Relaxed structures: NbW2CN2

In strained NbW2CN2, one W atom in 8 was replaced by Ta or Bi. All runs used one cell of 24 atoms, in which the atoms and the lattice normal to the strained plane relaxed.

NbW2CN2 (P-6m2), under -2.4% of biaxial strain in the (0001) plane (on the ordered crystal's own axes), relaxed in PBEsol (VASP):
{"group": "P-6m2", "cell": {"a": 2.829, "c": 8.618}, "sites": [["C", "1d", "1/3", "2/3", 0.5], ["N", "2h", "1/3", "2/3", 0.1726], ["Nb", "1a", 0, 0, 0], ["W", "2g", 0, 0, 0.3357]]}

Ta substituting for W in NbW2CN2 (P-6m2), under -2.4% of biaxial strain in the (0001) plane (on the ordered crystal's own axes), 1 in 8, relaxed in PBEsol (VASP):
{"group": "P3m1", "cell": {"a": 5.657, "c": 8.618}, "sites": [["C", "1a", 0, 0, 0.5004], ["C", "3d", 0.0022, 0.5011, 0.5021], ["N", "1a", 0, 0, 0.1725], ["N", "1a", 0, 0, 0.8279], ["N", "3d", 0.0004, 0.5002, 0.8281], ["N", "3d", 0.002, 0.501, 0.1699], ["Nb", "1c", "2/3", "1/3", 0.9995], ["Nb", "3d", 0.1669, 0.3339, 0.9997], ["Ta", "1c", "2/3", "1/3", 0.3342], ["W", "1c", "2/3", "1/3", 0.6642], ["W", "3d", 0.1665, 0.3329, 0.3357], ["W", "3d", 0.1668, 0.3337, 0.6649]]}

Bi substituting for W in NbW2CN2 (P-6m2), under -2.4% of biaxial strain in the (0001) plane (on the ordered crystal's own axes), 1 in 8, relaxed in PBEsol (VASP):
{"group": "P3m1", "cell": {"a": 5.657, "c": 8.807}, "sites": [["Bi", "1c", "2/3", "1/3", 0.3355], ["C", "1a", 0, 0, 0.5], ["C", "3d", 0.016, 0.508, 0.5154], ["N", "1a", 0, 0, 0.1803], ["N", "1a", 0, 0, 0.8275], ["N", "3d", 0.003, 0.5015, 0.8282], ["N", "3d", 0.0188, 0.5094, 0.1515], ["Nb", "1c", "2/3", "1/3", 0.9968], ["Nb", "3d", 0.1679, 0.3358, 0.9964], ["W", "1c", "2/3", "1/3", 0.6688], ["W", "3d", 0.1657, 0.3313, 0.3376], ["W", "3d", 0.1678, 0.3357, 0.6679]]}
